Relaxed structures: WIrO4

One point defect at a time was put into WIrO4: O vacancy (next to 2 Ir and 1 W); Ir-on-W antisite; H interstitial. The perfect cell has 24 atoms. Its lattice was held, and the atoms relaxed.

WIrO4 (Cmmm), relaxed in PBEsol (VASP):
{"group": "Cmmm", "cell": {"a": 6.54, "b": 6.687, "c": 3.016}, "sites": [["Ir", "2a", 0, 0, 0], ["O", "4h", 0.2049, 0, 0.5], ["O", "4i", 0, 0.3008, 0], ["W", "2c", 0, 0.5, 0.5]]}

A neutral O vacancy (next to 2 Ir and 1 W) in WIrO4 (Cmmm), 24-atom cell, relaxed in PBEsol (VASP):
{"group": "Imm2", "cell": {"a": 6.687, "b": 12.064, "c": 6.54}, "sites": [["Ir", "4d", 0, 0.1266, 0.9991], ["Ir", "4d", 0, 0.3908, 0.0284], ["O", "2a", 0, 0, 0.2026], ["O", "2a", 0, 0, 0.7972], ["O", "2b", 0, 0.5, 0.8081], ["O", "4d", 0, 0.2521, 0.2091], ["O", "4d", 0, 0.2574, 0.8018], ["O", "8e", 0.1932, 0.3794, 0.4852], ["O", "8e", 0.2001, 0.1225, 0.5122], ["W", "2a", 0, 0, 0.4965], ["W", "2b", 0, 0.5, 0.4101], ["W", "4d", 0, 0.2481, 0.5073]]}

A neutral Ir-on-W antisite in WIrO4 (Cmmm), 24-atom cell, relaxed in PBEsol (VASP):
{"group": "Immm", "cell": {"a": 6.54, "b": 6.687, "c": 12.064}, "sites": [["Ir", "2c", 0, 0, 0.5], ["Ir", "4j", 0, 0.5, 0.1247], ["Ir", "4j", 0, 0.5, 0.3755], ["O", "4e", 0.2061, 0.5, 0.5], ["O", "4f", 0.1981, 0.5, 0], ["O", "8l", 0, 0.1936, 0.3683], ["O", "8l", 0, 0.2041, 0.1252], ["O", "8m", 0.2022, 0.5, 0.2509], ["W", "2a", 0, 0, 0], ["W", "4i", 0, 0, 0.2435]]}

A neutral H interstitial in WIrO4 (Cmmm), 24-atom cell, relaxed in PBEsol (VASP):
25
Lattice="6.5399 0 0 0 -6.6869 0 3.2699 3.3434 -6.0321" pbc="T T T"
Ir 3.27 -3.306 -5.999
O 9.768 -1.288 -6.03
O 3.326 1.379 -6.025
W 6.55 -3.288 -4.523
O 8.469 -3.325 -4.501
O 4.625 -3.204 -4.53
O 5.199 0.018 -4.547
W 3.28 0.056 -4.525
O 7.895 0.14 -4.518
O 6.498 -4.632 -3.018
Ir 3.298 -3.26 -3.012
O 6.596 -1.965 -3.023
O 3.228 -1.252 -2.999
Ir 6.54 0.038 -3.049
O 3.34 1.408 -2.984
O 1.96 -3.326 -1.508
W 6.595 -3.319 -1.508
O 4.647 -3.181 -1.508
H 5.123 -1.287 -1.508
O 5.191 -0.279 -1.508
O 1.267 0.091 -1.508
W 3.117 0.11 -1.508
O 3.34 -5.279 -0.032
Ir 3.298 -3.26 -0.004
O 3.228 -1.252 -0.017
